Computed properties of Sr3Zr2HfO9 (P-3m1)

This crystal was derived from Pb3Zr2TiO9 (P3m1) by replacing Pb by Ba, then replacing Ti by Hf, then replacing Ba by Sr.

How was it computed?
PBE: plane-wave DFT (VASP), gave the structure
HSE06@PBE: hybrid DFT (GPAW), at the PBE geometry
MACE-MPA-0: machine-learned potential, relaxed for itself
revTPSS: meta-GGA DFT (VASP), at the PBE geometry

Computing times, on virtual CPUs of a shared server
Method | k-points | One run
PBE (VASP) | 5×5×4 | not given
revTPSS (VASP) | 5×5×4 | not given
HSE06@PBE (GPAW) | 3×3×2 | 6.3 min on 4 CPUs
MACE-MPA-0 | n/a | under 1 s on 1 CPU
One run is the wall time to compute the 15-atom cell from scratch, at fixed geometry with those k-points, plus any analysis of its bands, orbitals and charges, which differs between methods.

A machine-learned potential finds that this structure, once disturbed, distorts and gains at least 28 meV per atom.

What does the calculation predict?
Property | Method and value
Band gap (eV) | PBE gives 3.43, HSE06@PBE gives 5.27, revTPSS gives 3.50
Formation energy (eV/atom) | PBE gives −3.308, MACE-MPA-0 gives −3.408
Volume per atom (Å³) | PBE gives 14.43, MACE-MPA-0 gives 14.58
Harmonic-mean electron mass (m_e) | PBE gives 0.508, revTPSS gives 0.495
Harmonic-mean hole mass (m_e) | revTPSS gives 1.24

In PBE the gap is indirect; the valence edge is mainly O p; the conduction edge is mainly Zr d and Hf d.

What is known of its stability?
At 0 K, MACE-MPA-0 finds it unstable, with imaginary vibration at the zone centre (down to 133i cm⁻¹).

Where are the atoms?
Trigonal, P-3m1 (No. 164), with a = 5.887 Å, c = 7.210 Å
O 6i (0.1658, 0.3316, 0.166), 3f (0, 1/2, 1/2)
Hf 1a (0, 0, 0)
Zr 2d (1/3, 2/3, 0.332)
Sr 1b (0, 0, 1/2), 2d (2/3, 1/3, 0.167)

Hf has 6 O at 2.07 Å; Zr has 6 O at 2.09 Å.